Tetragonal ScTe4 from first principles

The starting structure is a calculated one, made by putting other elements into a structure from the Materials Project or the Crystallography Open Database and relaxing it with the learned potential PET-OMat.

How was it computed?
The geometry is from r2SCAN (our DFT code, 500 eV cutoff) under symmetry constraints. Values from PBEsol (our DFT code) and the machine-learned potential PET-MAD-S 1.6 follow a separate relaxation.

Computing times, on virtual CPUs of a shared AMD EPYC server
Method | k-points | One run
r2SCAN (our DFT code) | 5×5×4 | 48 s on 1 CPU
r2SCAN (VASP) | 5×5×4 | not given
PBEsol (our DFT code) | 5×5×4 | 28 s on 1 CPU
OFR2 (VASP) | 5×5×4 | not given
r2SCAN+SOC (our DFT code) | 5×5×4 | 46 s on 4 CPUs
HSE06 (VASP) | 6×6×4 | not given
HISS+SOC (our DFT code) | 5×5×4 | 3.1 min on 16 CPUs
PET-MAD-S 1.6 | n/a | under 1 s on 1 CPU
One run is the wall time to compute the 10-atom cell from scratch, at fixed geometry with those k-points, plus any analysis of its bands, orbitals and charges, which differs between methods. HSE06 (VASP) takes its exact exchange from every second k-point along each axis.

The density of states is a broadened average over interpolated bands, and can be 20% or more from the value at the Fermi level itself.

Where are the atoms?
data_ScTe4
_symmetry_space_group_name_H-M 'P4/mcc'
_symmetry_Int_Tables_number 124
_cell_length_a 6.446
_cell_length_b 6.446
_cell_length_c 7.793
_cell_angle_alpha 90
_cell_angle_beta 90
_cell_angle_gamma 90
loop_
_atom_site_label
_atom_site_fract_x
_atom_site_fract_y
_atom_site_fract_z
Sc1 0 0 0.25
Te1 0.1452 0.3303 0

What does the calculation predict?
Property | r2SCAN | PBEsol | PET-MAD-S 1.6
Formation energy (eV/atom) | −0.657 | −0.591 | −0.654
Volume per atom (Å³) | 32.38 | 30.18 | 32.00
Bulk modulus (GPa) | n/a | 29 | 28
Density of states at E_F (states/eV per atom) | 0.32 | 0.33 | n/a
Highest phonon at Γ (cm⁻¹) | n/a | 238 | 214

It has no band gap in r2SCAN, and the states at the Fermi level are mainly Te p. It has none in HSE06 or HISS+SOC either.

What is known of its stability?
At 0 K, PBEsol finds no imaginary vibration at the zone centre.